Relaxed structures: Ni4N

Biaxial strain was applied to Ni4N in the (110) plane. Positive strain is tensile. The atoms and the rest of the lattice relaxed, so that the only stress is the imposed one.

Ni4N (Pm-3m), spin-polarized, relaxed in LDA (VASP):
{"group": "Pm-3m", "cell": {"a": 3.64}, "sites": [["N", "1b", 0.5, 0.5, 0.5], ["Ni", "1a", 0, 0, 0], ["Ni", "3c", 0, 0.5, 0.5]]}

Ni4N (Pm-3m), spin-polarized, relaxed in PBE (SIESTA):
{"group": "Pm-3m", "cell": {"a": 3.739}, "sites": [["N", "1b", 0.5, 0.5, 0.5], ["Ni", "1a", 0, 0, 0], ["Ni", "3c", 0, 0.5, 0.5]]}

Ni4N (Pm-3m), -1% biaxial strain in the (110) plane, spin-polarized, relaxed in PBEsol (GPAW):
{"group": "Cmmm", "cell": {"a": 5.148, "b": 5.263, "c": 3.641}, "sites": [["N", "2c", 0, 0.5, 0.5], ["Ni", "2a", 0, 0, 0], ["Ni", "2b", 0, 0.5, 0], ["Ni", "4f", 0.25, 0.25, 0.5]]}

Ni4N (Pm-3m), -1% biaxial strain in the (110) plane, spin-polarized, relaxed in LDA (VASP):
{"group": "Cmmm", "cell": {"a": 5.096, "b": 5.212, "c": 3.603}, "sites": [["N", "2c", 0, 0.5, 0.5], ["Ni", "2a", 0, 0, 0], ["Ni", "2b", 0, 0.5, 0], ["Ni", "4f", 0.25, 0.25, 0.5]]}

Ni4N (Pm-3m), -1% biaxial strain in the (110) plane, spin-polarized, relaxed in PBE (SIESTA):
{"group": "Cmmm", "cell": {"a": 5.235, "b": 5.34, "c": 3.702}, "sites": [["N", "2c", 0, 0.5, 0.5], ["Ni", "2a", 0, 0, 0], ["Ni", "2b", 0, 0.5, 0], ["Ni", "4f", 0.25, 0.25, 0.5]]}

Ni4N (Pm-3m), -0.5% biaxial strain in the (110) plane, spin-polarized, relaxed in PBEsol (GPAW):
{"group": "Cmmm", "cell": {"a": 5.174, "b": 5.231, "c": 3.659}, "sites": [["N", "2c", 0, 0.5, 0.5], ["Ni", "2a", 0, 0, 0], ["Ni", "2b", 0, 0.5, 0], ["Ni", "4f", 0.25, 0.25, 0.5]]}

Ni4N (Pm-3m), -0.5% biaxial strain in the (110) plane, spin-polarized, relaxed in LDA (VASP):
{"group": "Cmmm", "cell": {"a": 5.121, "b": 5.179, "c": 3.621}, "sites": [["N", "2c", 0, 0.5, 0.5], ["Ni", "2a", 0, 0, 0], ["Ni", "2b", 0, 0.5, 0], ["Ni", "4f", 0.25, 0.25, 0.5]]}

Ni4N (Pm-3m), -0.5% biaxial strain in the (110) plane, spin-polarized, relaxed in PBE (SIESTA):
{"group": "Cmmm", "cell": {"a": 5.261, "b": 5.319, "c": 3.72}, "sites": [["N", "2c", 0, 0.5, 0.5], ["Ni", "2a", 0, 0, 0], ["Ni", "2b", 0, 0.5, 0], ["Ni", "4f", 0.25, 0.25, 0.5]]}

Ni4N (Pm-3m), +0.5% biaxial strain in the (110) plane, spin-polarized, relaxed in PBEsol (GPAW):
{"group": "Cmmm", "cell": {"a": 5.171, "b": 5.226, "c": 3.696}, "sites": [["N", "2c", 0, 0.5, 0.5], ["Ni", "2a", 0, 0, 0], ["Ni", "2b", 0, 0.5, 0], ["Ni", "4f", 0.25, 0.25, 0.5]]}

Ni4N (Pm-3m), +0.5% biaxial strain in the (110) plane, spin-polarized, relaxed in LDA (VASP):
{"group": "Cmmm", "cell": {"a": 5.117, "b": 5.173, "c": 3.658}, "sites": [["N", "2c", 0, 0.5, 0.5], ["Ni", "2a", 0, 0, 0], ["Ni", "2b", 0, 0.5, 0], ["Ni", "4f", 0.25, 0.25, 0.5]]}

Ni4N (Pm-3m), +0.5% biaxial strain in the (110) plane, spin-polarized, relaxed in PBE (SIESTA):
{"group": "Cmmm", "cell": {"a": 5.253, "b": 5.314, "c": 3.758}, "sites": [["N", "2c", 0, 0.5, 0.5], ["Ni", "2a", 0, 0, 0], ["Ni", "2b", 0, 0.5, 0], ["Ni", "4f", 0.25, 0.25, 0.5]]}

Ni4N (Pm-3m), +1% biaxial strain in the (110) plane, spin-polarized, relaxed in PBEsol (GPAW):
{"group": "Cmmm", "cell": {"a": 5.142, "b": 5.252, "c": 3.714}, "sites": [["N", "2c", 0, 0.5, 0.5], ["Ni", "2a", 0, 0, 0], ["Ni", "2b", 0, 0.5, 0], ["Ni", "4f", 0.25, 0.25, 0.5]]}

Ni4N (Pm-3m), +1% biaxial strain in the (110) plane, spin-polarized, relaxed in LDA (VASP):
{"group": "Cmmm", "cell": {"a": 5.087, "b": 5.198, "c": 3.676}, "sites": [["N", "2c", 0, 0.5, 0.5], ["Ni", "2a", 0, 0, 0], ["Ni", "2b", 0, 0.5, 0], ["Ni", "4f", 0.25, 0.25, 0.5]]}

Ni4N (Pm-3m), +1% biaxial strain in the (110) plane, spin-polarized, relaxed in PBE (SIESTA):
{"group": "Cmmm", "cell": {"a": 5.23, "b": 5.341, "c": 3.776}, "sites": [["N", "2c", 0, 0.5, 0.5], ["Ni", "2a", 0, 0, 0], ["Ni", "2b", 0, 0.5, 0], ["Ni", "4f", 0.25, 0.25, 0.5]]}

Ni4N (Pm-3m), +1% biaxial strain in the (110) plane, other dimensions held, spin-polarized, relaxed in PBEsol (GPAW):
{"group": "Cmmm", "cell": {"a": 5.2, "b": 5.252, "c": 3.714}, "sites": [["N", "2c", 0, 0.5, 0.5], ["Ni", "2a", 0, 0, 0], ["Ni", "2b", 0, 0.5, 0], ["Ni", "4f", 0.25, 0.25, 0.5]]}

Ni4N (Pm-3m), +1% biaxial strain in the (110) plane, other dimensions held, spin-polarized, relaxed in LDA (VASP):
{"group": "Cmmm", "cell": {"a": 5.147, "b": 5.198, "c": 3.676}, "sites": [["N", "2c", 0, 0.5, 0.5], ["Ni", "2a", 0, 0, 0], ["Ni", "2b", 0, 0.5, 0], ["Ni", "4f", 0.25, 0.25, 0.5]]}

Ni4N (Pm-3m), +1% biaxial strain in the (110) plane, other dimensions held, spin-polarized, relaxed in PBE (SIESTA):
{"group": "Cmmm", "cell": {"a": 5.288, "b": 5.341, "c": 3.776}, "sites": [["N", "2c", 0, 0.5, 0.5], ["Ni", "2a", 0, 0, 0], ["Ni", "2b", 0, 0.5, 0], ["Ni", "4f", 0.25, 0.25, 0.5]]}
